Relaxed structures: Ba5Ca

Films of Ba5Ca with (10-10) faces were cut to different thicknesses. Each has the bulk's composition, and bare surfaces. Indices refer to the conventional cell of the ordered crystal (P-62m). On the hexagonal axes of the simpler crystal in which Ca and Ba aren't told apart, (10-10) is of the type {11-20}. The in-plane lattice was held at the bulk's, and all atoms relaxed.

Ba5Ca (P-62m), relaxed in r2SCAN:
{"group": "P-62m", "cell": {"a": 7.653, "c": 7.257}, "sites": [["Ba", "2c", "1/3", "2/3", 0], ["Ba", "3g", 0, 0.6739, 0.5], ["Ca", "1a", 0, 0, 0]]}

Ba5Ca (P-62m), relaxed in r2SCAN+SOC:
{"group": "P-62m", "cell": {"a": 7.656, "c": 7.255}, "sites": [["Ba", "2c", "1/3", "2/3", 0], ["Ba", "3g", 0, 0.6742, 0.5], ["Ca", "1a", 0, 0, 0]]}

The (10-10) surface of Ba5Ca (P-62m), 6.4 Å film, relaxed in r2SCAN (doubtful: the cells may differ in a second way, such as a distortion that only some of them made, so their differences needn't come from the stated change):
6
Lattice="7.2573 0 0 0 7.6531 0 0 0 17.2532" pbc="T T F"
Ba 0 0.638 6.322
Ba 3.629 4.464 6.342
Ba 3.629 0.638 8.627
Ca 0 4.464 8.627
Ba 0 0.638 10.931
Ba 3.629 4.464 10.911

The (10-10) surface of Ba5Ca (P-62m), 6.4 Å film, relaxed in PBEsol (doubtful: the cells may differ in a second way, such as a distortion that only some of them made, so their differences needn't come from the stated change):
6
Lattice="6.944 0 0 0 7.3667 0 0 0 17.2532" pbc="T T F"
Ba 0 0.614 6.372
Ba 3.472 4.297 6.399
Ba 3.472 0.614 8.627
Ca 0 4.297 8.627
Ba 0 0.614 10.881
Ba 3.472 4.297 10.854

The (10-10) surface of Ba5Ca (P-62m), 6.4 Å film, relaxed in r2SCAN+SOC (doubtful: the cells may differ in a second way, such as a distortion that only some of them made, so their differences needn't come from the stated change):
6
Lattice="7.2555 0 0 0 7.6557 0 0 0 17.2532" pbc="T T F"
Ba 0 0.638 6.323
Ba 3.628 4.466 6.342
Ba 3.628 0.638 8.627
Ca 0 4.466 8.627
Ba 0 0.638 10.93
Ba 3.628 4.466 10.911

The (10-10) surface of Ba5Ca (P-62m), 12.8 Å film, relaxed in r2SCAN (doubtful: the cells may differ in a second way, such as a distortion that only some of them made, so their differences needn't come from the stated change):
12
Lattice="7.2573 0 0 0 7.6531 0 0 0 23.633" pbc="T T F"
Ba 0 0.588 6.007
Ba 3.629 4.518 5.999
Ba 3.629 0.719 8.353
Ca 0 4.377 8.36
Ba 3.629 4.54 10.521
Ba 0 0.563 10.596
Ba 0 4.39 13.037
Ba 3.629 0.714 13.112
Ca 0 0.551 15.273
Ba 3.629 4.546 15.28
Ba 3.629 0.691 17.634
Ba 0 4.415 17.626

The (10-10) surface of Ba5Ca (P-62m), 12.8 Å film, relaxed in PBEsol (doubtful: the cells may differ in a second way, such as a distortion that only some of them made, so their differences needn't come from the stated change):
12
Lattice="6.944 0 0 0 7.3667 0 0 0 23.633" pbc="T T F"
Ba 0 0.577 6.195
Ba 3.472 4.338 6.212
Ba 3.472 0.675 8.495
Ca 0 4.231 8.509
Ba 0 0.55 10.629
Ba 3.472 4.362 10.589
Ba 3.472 0.678 13.044
Ba 0 4.233 13.004
Ca 0 0.547 15.124
Ba 3.472 4.359 15.138
Ba 3.472 0.655 17.421
Ba 0 4.261 17.438

The (10-10) surface of Ba5Ca (P-62m), 12.8 Å film, relaxed in r2SCAN+SOC (doubtful: the cells may differ in a second way, such as a distortion that only some of them made, so their differences needn't come from the stated change):
12
Lattice="7.2555 0 0 0 7.6557 0 0 0 23.633" pbc="T T F"
Ba 0 0.589 6.005
Ba 3.628 4.518 5.995
Ba 3.628 0.719 8.353
Ca 0 4.38 8.359
Ba 3.628 4.541 10.52
Ba 0 0.565 10.597
Ba 0 4.392 13.036
Ba 3.628 0.713 13.113
Ca 0 0.552 15.274
Ba 3.628 4.547 15.279
Ba 3.628 0.69 17.638
Ba 0 4.417 17.628

The (10-10) surface of Ba5Ca (P-62m), 19.1 Å film, relaxed in r2SCAN (doubtful: the cells may differ in a second way, such as a distortion that only some of them made, so their differences needn't come from the stated change):
18
Lattice="7.2573 0 0 0 7.6531 0 0 0 30.0127" pbc="T T F"
Ba 0 0.442 5.807
Ba 3.629 4.671 5.801
Ba 3.629 0.958 8.158
Ca 0 4.137 8.165
Ba 3.629 4.78 10.295
Ba 0 0.317 10.364
Ba 0 4.127 12.738
Ba 3.629 0.973 12.795
Ca 0 0.231 15.006
Ba 3.629 4.877 15.006
Ba 3.629 0.973 17.218
Ba 0 4.127 17.275
Ba 0 0.317 19.649
Ba 3.629 4.78 19.718
Ca 0 4.137 21.847
Ba 3.629 0.958 21.855
Ba 0 0.442 24.206
Ba 3.629 4.671 24.212

The (10-10) surface of Ba5Ca (P-62m), 19.1 Å film, relaxed in PBEsol (doubtful: the cells may differ in a second way, such as a distortion that only some of them made, so their differences needn't come from the stated change):
18
Lattice="6.944 0 0 0 7.3667 0 0 0 30.0127" pbc="T T F"
Ba 0 0.359 6.285
Ba 3.472 4.609 6.313
Ba 3.472 1.063 8.589
Ca 0 3.857 8.593
Ba 0 0.126 10.626
Ba 3.472 4.768 10.614
Ba 3.472 1.099 12.911
Ba 0 3.777 12.879
Ca 0 0.063 15.006
Ba 3.472 4.821 15.006
Ba 3.472 1.099 17.101
Ba 0 3.777 17.133
Ba 0 0.126 19.387
Ba 3.472 4.768 19.399
Ba 3.472 1.063 21.424
Ca 0 3.857 21.419
Ba 0 0.359 23.728
Ba 3.472 4.609 23.7

The (10-10) surface of Ba5Ca (P-62m), 19.1 Å film, relaxed in r2SCAN+SOC (doubtful: the cells may differ in a second way, such as a distortion that only some of them made, so their differences needn't come from the stated change):
18
Lattice="7.2555 0 0 0 7.6557 0 0 0 30.0127" pbc="T T F"
Ba 0 0.441 5.807
Ba 3.628 4.675 5.8
Ba 3.628 0.962 8.159
Ca 0 4.137 8.165
Ba 3.628 4.784 10.294
Ba 0 0.315 10.365
Ba 0 4.124 12.736
Ba 3.628 0.975 12.796
Ca 0 0.227 15.006
Ba 3.628 4.882 15.006
Ba 3.628 0.975 17.217
Ba 0 4.124 17.276
Ba 0 0.315 19.648
Ba 3.628 4.784 19.718
Ca 0 4.137 21.848
Ba 3.628 0.962 21.854
Ba 0 0.441 24.206
Ba 3.628 4.675 24.213
